Relaxed structures: CoAsO3

Biaxial strain was applied to CoAsO3 in the (0001) plane. Positive strain is tensile. Indices refer to the conventional cell of the ordered crystal (R3c). The atoms and the rest of the lattice relaxed, so that the only stress is the imposed one.

CoAsO3 (R3c), +1% biaxial strain in the (0001) plane, relaxed in PBEsol (Quantum ESPRESSO):
{"group": "R3c", "cell": {"a": 5.297, "c": 12.935}, "sites": [["As", "6a", 0, 0, 0.3057], ["Co", "6a", 0, 0, 0.0064], ["O", "18b", 0.1082, 0.3625, 0.0721]]}

CoAsO3 (R3c), +2% biaxial strain in the (0001) plane, relaxed in PBEsol (Quantum ESPRESSO):
{"group": "R3c", "cell": {"a": 5.349, "c": 12.836}, "sites": [["As", "6a", 0, 0, 0.3056], ["Co", "6a", 0, 0, 0.0069], ["O", "18b", 0.1112, 0.3639, 0.0719]]}

CoAsO3 (R3c), +3% biaxial strain in the (0001) plane, relaxed in PBEsol (Quantum ESPRESSO) (doubtful):
{"group": "R3c", "cell": {"a": 5.401, "c": 12.741}, "sites": [["As", "6a", 0, 0, 0.3056], ["Co", "6a", 0, 0, 0.0074], ["O", "18b", 0.1141, 0.3653, 0.0718]]}

CoAsO3 (R3c), +3% biaxial strain in the (0001) plane, other dimensions held, relaxed in PBEsol (Quantum ESPRESSO) (doubtful):
{"group": "R3c", "cell": {"a": 5.401, "c": 13.042}, "sites": [["As", "6a", 0, 0, 0.3086], ["Co", "6a", 0, 0, 0.0063], ["O", "18b", 0.117, 0.3638, 0.0711]]}
